NaLi5O6 (Cm)

NaLi5O6 was built from LiO (C2/m) by replacing 16.7% of the Li by Na in an ordered pattern.

Structure relaxed by r2SCAN in our DFT code. Also run on that structure: the hybrid HSE06 (our DFT code). Relaxed separately: PBEsol (our DFT code).

Computing times, on virtual CPUs of a shared AMD EPYC server
Method | k-points | One run
r2SCAN (our DFT code) | 7×7×7 | 1.7 min on 1 CPU
PBEsol (our DFT code) | 7×7×7 | 38 s on 1 CPU
r2SCAN+D3(BJ) (our DFT code) | 7×7×7 | 54 s on 1 CPU
HISS (our DFT code) | 4×4×4 | 80 s on 1 CPU
HSE06 (our DFT code) | 4×4×4 | 68 s on 1 CPU
RPA@r2SCAN (VASP) | n/a | not given
One run is the wall time to compute the 12-atom cell from scratch, at fixed geometry with those k-points, plus any analysis of its bands, orbitals and charges, which differs between methods. The RPA's time for a cell covers about twenty starts of its program, on the primitive cell and several k-meshes, which count as one run.

Band gap (eV): r2SCAN gives 3.34, HSE06 gives 4.91, PBEsol gives 2.71
Formation energy (eV/atom): r2SCAN gives −1.431, PBEsol gives −1.354
Volume per atom (Å³): r2SCAN gives 9.38, PBEsol gives 9.44
Mean static permittivity: r2SCAN gives 10.0, PBEsol gives 11.1
Bulk modulus (GPa): PBEsol gives 59
Harmonic-mean electron mass (m_e): r2SCAN gives 1.251, PBEsol gives 1.292

In r2SCAN the gap is indirect; the valence edge is mainly O p; the conduction edge is mainly O p. The machine-learned potential MACE-MPA-0 disagrees on the volume per atom, giving 10.23 Å³. The cohesive energies that follow leave out zero-point motion and spin-orbit coupling. Auxiliary-field quantum Monte Carlo (AFQMC, in our DFT code with VASP) gives a cohesive energy of 3.63 ± 0.07 eV/atom at the r2SCAN geometry, while PBEsol gives 3.84, r2SCAN gives 3.58, Hartree-Fock gives 1.95 and the RPA on Hartree-Fock's orbitals gives 3.24.

At 0 K, r2SCAN finds no imaginary vibration at the zone centre, though the machine-learned potential MACE-MPA-0 finds it unstable against strain. Its r2SCAN energy of mixing from LiO and NaO in the C2/m structure is +17 meV/atom. The RPA's numerical error is about 5 meV per atom in a crystal with a clear gap and 15 in one without, or at times three times that, so it doesn't resolve smaller differences. In RPA@r2SCAN (VASP), at the r2SCAN geometry, this crystal's formation energy from the elements is −1.509 eV/atom, and its energy of mixing from LiO and NaO in the C2/m structure is 18.6 meV/atom.

The crystal is monoclinic (Cm). Its primitive cell in fractional coordinates:
a, b, c = 3.946, 5.454, 6.186 Å; α, β, γ = 109.99°, 79.5°, 71.94°
Na 0.9784 0.3027 0
Li 0.3778 0.8665 0.3184
Li 0.6962 0.5481 0.6816
Li 0.9737 0.8043 0
Li 0.2796 0.424 0.36
Li 0.6397 0.0639 0.64
O 0.5623 0.1007 0
O 0.9381 0.7624 0.3097
O 0.2478 0.4527 0.6903
O 0.4439 0.8631 0
O 0.7336 0.6033 0.3952
O 0.1288 0.2081 0.6048

Na has 4 O at 2.22 to 2.24 Å.